Relaxed structures: PbSnSeTe

The amount of Cl in PbSnSeTe was varied, by putting it in place of one Se atom in cells of 28 and 16 atoms. In each cell the atoms and the lattice relaxed.

PbSnSeTe (R3m), relaxed in revTPSS (VASP):
{"group": "R3m", "cell": {"a": 4.411, "c": 21.557}, "sites": [["Pb", "3a", 0, 0, 0.2558], ["Se", "3a", 0, 0, 0.0029], ["Sn", "3a", 0, 0, 0.7441], ["Te", "3a", 0, 0, 0.4972]]}

PbSnSeTe (R3m), relaxed in rev-vdW-DF2 (CP2K):
{"group": "R3m", "cell": {"a": 4.485, "c": 21.981}, "sites": [["Pb", "3a", 0, 0, 0.7452], ["Se", "3a", 0, 0, 0.997], ["Sn", "3a", 0, 0, 0.2563], ["Te", "3a", 0, 0, 0.5015]]}

Cl substituting for Se in PbSnSeTe (R3m), 14.3% Cl, relaxed in r2SCAN (VASP) (doubtful):
{"group": "R3", "cell": {"a": 11.803, "c": 21.989}, "sites": [["Cl", "3a", 0, 0, 0.9908], ["Pb", "3a", 0, 0, 0.2604], ["Pb", "9b", 0.0534, 0.2522, 0.9233], ["Pb", "9b", 0.1426, 0.7138, 0.2605], ["Se", "9b", 0.0493, 0.2391, 0.666], ["Se", "9b", 0.1446, 0.7155, 0.9993], ["Sn", "3a", 0, 0, 0.7471], ["Sn", "9b", 0.0446, 0.2347, 0.4151], ["Sn", "9b", 0.138, 0.7221, 0.7488], ["Te", "3a", 0, 0, 0.4952], ["Te", "9b", 0.0468, 0.2388, 0.1617], ["Te", "9b", 0.1416, 0.7125, 0.4941]]}

Cl substituting for Se in PbSnSeTe (R3m), 14.3% Cl, relaxed in PBEsol (VASP):
{"group": "R3", "cell": {"a": 11.645, "c": 21.57}, "sites": [["Cl", "3a", 0, 0, 0.0015], ["Pb", "3a", 0, 0, 0.7434], ["Pb", "9b", 0.0481, 0.8107, 0.4107], ["Pb", "9b", 0.1375, 0.4181, 0.7454], ["Se", "9b", 0.0474, 0.8096, 0.6634], ["Se", "9b", 0.1435, 0.4282, 0.9976], ["Sn", "3a", 0, 0, 0.2568], ["Sn", "9b", 0.0529, 0.8014, 0.9203], ["Sn", "9b", 0.1427, 0.4304, 0.2556], ["Te", "3a", 0, 0, 0.5028], ["Te", "9b", 0.0472, 0.8098, 0.1696], ["Te", "9b", 0.1425, 0.4293, 0.5025]]}

Cl substituting for Se in PbSnSeTe (R3m), 14.3% Cl, relaxed in revTPSS (VASP):
{"group": "R3", "cell": {"a": 11.729, "c": 21.657}, "sites": [["Cl", "3a", 0, 0, 0.9969], ["Pb", "3a", 0, 0, 0.2572], ["Pb", "9b", 0.0527, 0.2486, 0.9217], ["Pb", "9b", 0.1442, 0.7151, 0.2563], ["Se", "9b", 0.0486, 0.2381, 0.669], ["Se", "9b", 0.143, 0.7138, 0.0031], ["Sn", "3a", 0, 0, 0.7428], ["Sn", "9b", 0.0455, 0.236, 0.4112], ["Sn", "9b", 0.1343, 0.7198, 0.7466], ["Te", "3a", 0, 0, 0.497], ["Te", "9b", 0.0465, 0.2376, 0.164], ["Te", "9b", 0.143, 0.7137, 0.4969]]}

Cl substituting for Se in PbSnSeTe (R3m), 14.3% Cl, relaxed in rev-vdW-DF2 (CP2K):
{"group": "R3", "cell": {"a": 11.923, "c": 22.117}, "sites": [["Cl", "3a", 0, 0, 0.0038], ["Pb", "3a", 0, 0, 0.7411], ["Pb", "9b", 0.0468, 0.8094, 0.4086], ["Pb", "9b", 0.1362, 0.4163, 0.7443], ["Se", "9b", 0.0486, 0.8103, 0.666], ["Se", "9b", 0.1434, 0.4276, 0.9998], ["Sn", "3a", 0, 0, 0.255], ["Sn", "9b", 0.054, 0.804, 0.9195], ["Sn", "9b", 0.1428, 0.4308, 0.2535], ["Te", "3a", 0, 0, 0.5034], ["Te", "9b", 0.0459, 0.8085, 0.1708], ["Te", "9b", 0.1416, 0.4288, 0.5031]]}

Cl substituting for Se in PbSnSeTe (R3m), 25% Cl, relaxed in r2SCAN (VASP):
{"group": "R3m", "cell": {"a": 9.03, "c": 21.412}, "sites": [["Cl", "3a", 0, 0, 0.9977], ["Pb", "3a", 0, 0, 0.2531], ["Pb", "9b", 0.168, 0.336, 0.5867], ["Se", "9b", 0.0152, 0.5076, 0.0057], ["Sn", "3a", 0, 0, 0.7451], ["Sn", "9b", 0.1762, 0.3524, 0.0765], ["Te", "3a", 0, 0, 0.4987], ["Te", "9b", 0.0091, 0.5046, 0.4995]]}

Cl substituting for Se in PbSnSeTe (R3m), 25% Cl, relaxed in PBEsol (VASP):
{"group": "R3m", "cell": {"a": 8.889, "c": 21.016}, "sites": [["Cl", "3a", 0, 0, 0.0003], ["Pb", "3a", 0, 0, 0.255], ["Pb", "9b", 0.0024, 0.5012, 0.2559], ["Se", "9b", 0.0046, 0.5023, 0.0032], ["Sn", "3a", 0, 0, 0.7436], ["Sn", "9b", 0.1708, 0.3417, 0.0781], ["Te", "3a", 0, 0, 0.4977], ["Te", "9b", 0.0038, 0.5019, 0.4973]]}

Cl substituting for Se in PbSnSeTe (R3m), 25% Cl, relaxed in revTPSS (VASP):
{"group": "R3m", "cell": {"a": 8.977, "c": 20.978}, "sites": [["Cl", "3a", 0, 0, 0.9992], ["Pb", "3a", 0, 0, 0.2548], ["Pb", "9b", 0.0018, 0.5009, 0.2565], ["Se", "9b", 0.0069, 0.5035, 0.0033], ["Sn", "3a", 0, 0, 0.7432], ["Sn", "9b", 0.1715, 0.343, 0.0778], ["Te", "3a", 0, 0, 0.4977], ["Te", "9b", 0.0055, 0.5027, 0.4974]]}

Cl substituting for Se in PbSnSeTe (R3m), 25% Cl, relaxed in rev-vdW-DF2 (CP2K):
{"group": "R3m", "cell": {"a": 9.086, "c": 21.656}, "sites": [["Cl", "3a", 0, 0, 0.9996], ["Pb", "3a", 0, 0, 0.2541], ["Pb", "9b", 0.0008, 0.5004, 0.2543], ["Se", "9b", 0.0075, 0.5037, 0.004], ["Sn", "3a", 0, 0, 0.7436], ["Sn", "9b", 0.1721, 0.3441, 0.0772], ["Te", "3a", 0, 0, 0.4985], ["Te", "9b", 0.005, 0.5025, 0.4992]]}
